Relaxed structures: Y2TiPt3Al4

One point defect at a time was put into Y2TiPt3Al4: Ti-on-Al antisite (site 1 of 3); Al-on-Pt antisite (8-fold site). The perfect cell has 30 atoms. Its lattice was held, and the atoms relaxed.

A neutral Ti-on-Al antisite (site 1 of 3) in Y2TiPt3Al4 (P-4m2), 30-atom cell, relaxed in r2SCAN:
{"group": "C222", "cell": {"a": 5.821, "b": 17.462, "c": 11.01}, "sites": [["Al", "2d", 0, 0, 0.5], ["Al", "4h", 0, 0.1657, 0.5], ["Al", "4h", 0, 0.3329, 0.5], ["Al", "4k", 0.25, 0.25, 0.8529], ["Al", "8l", 0.2474, 0.4164, 0.1445], ["Pt", "2b", 0, 0.5, 0], ["Pt", "4g", 0, 0.167, 0], ["Pt", "4k", 0.25, 0.25, 0.6309], ["Pt", "8l", 0.2485, 0.4167, 0.3674], ["Ti", "2a", 0, 0, 0], ["Ti", "2c", 0, 0.5, 0.5], ["Ti", "4g", 0, 0.3314, 0], ["Y", "4k", 0.25, 0.25, 0.2529], ["Y", "8l", 0.2472, 0.0829, 0.7528]]}

A neutral Ti-on-Al antisite (site 1 of 3) in Y2TiPt3Al4 (P-4m2), 30-atom cell, relaxed in PBEsol:
{"group": "C222", "cell": {"a": 5.765, "b": 17.295, "c": 11.035}, "sites": [["Al", "2d", 0, 0, 0.5], ["Al", "4h", 0, 0.1658, 0.5], ["Al", "4h", 0, 0.333, 0.5], ["Al", "4k", 0.25, 0.25, 0.8528], ["Al", "8l", 0.2473, 0.4163, 0.1446], ["Pt", "2b", 0, 0.5, 0], ["Pt", "4g", 0, 0.167, 0], ["Pt", "4k", 0.25, 0.25, 0.6322], ["Pt", "8l", 0.2485, 0.4168, 0.366], ["Ti", "2a", 0, 0, 0], ["Ti", "2c", 0, 0.5, 0.5], ["Ti", "4g", 0, 0.3314, 0], ["Y", "4k", 0.25, 0.25, 0.2535], ["Y", "8l", 0.2469, 0.0829, 0.7517]]}

A neutral Al-on-Pt antisite (8-fold site) in Y2TiPt3Al4 (P-4m2), 30-atom cell, relaxed in r2SCAN:
{"group": "C222", "cell": {"a": 5.821, "b": 17.462, "c": 11.01}, "sites": [["Al", "2b", 0, 0.5, 0], ["Al", "2c", 0, 0.5, 0.5], ["Al", "2d", 0, 0, 0.5], ["Al", "4h", 0, 0.1679, 0.5], ["Al", "4h", 0, 0.3328, 0.5], ["Al", "4k", 0.25, 0.25, 0.8542], ["Al", "8l", 0.242, 0.0858, 0.1493], ["Pt", "4g", 0, 0.1666, 0], ["Pt", "4k", 0.25, 0.25, 0.6319], ["Pt", "8l", 0.2475, 0.0843, 0.3711], ["Ti", "2a", 0, 0, 0], ["Ti", "4g", 0, 0.333, 0], ["Y", "4k", 0.25, 0.25, 0.2522], ["Y", "8l", 0.2475, 0.4163, 0.7475]]}

A neutral Al-on-Pt antisite (8-fold site) in Y2TiPt3Al4 (P-4m2), 30-atom cell, relaxed in PBEsol:
{"group": "C222", "cell": {"a": 5.765, "b": 17.295, "c": 11.035}, "sites": [["Al", "2b", 0, 0.5, 0], ["Al", "2c", 0, 0.5, 0.5], ["Al", "2d", 0, 0, 0.5], ["Al", "4h", 0, 0.1676, 0.5], ["Al", "4h", 0, 0.3331, 0.5], ["Al", "4k", 0.25, 0.25, 0.8534], ["Al", "8l", 0.2418, 0.0861, 0.1489], ["Pt", "4g", 0, 0.1673, 0], ["Pt", "4k", 0.25, 0.25, 0.6328], ["Pt", "8l", 0.2475, 0.0841, 0.3693], ["Ti", "2a", 0, 0, 0], ["Ti", "4g", 0, 0.3324, 0], ["Y", "4k", 0.25, 0.25, 0.2532], ["Y", "8l", 0.2475, 0.4165, 0.7468]]}
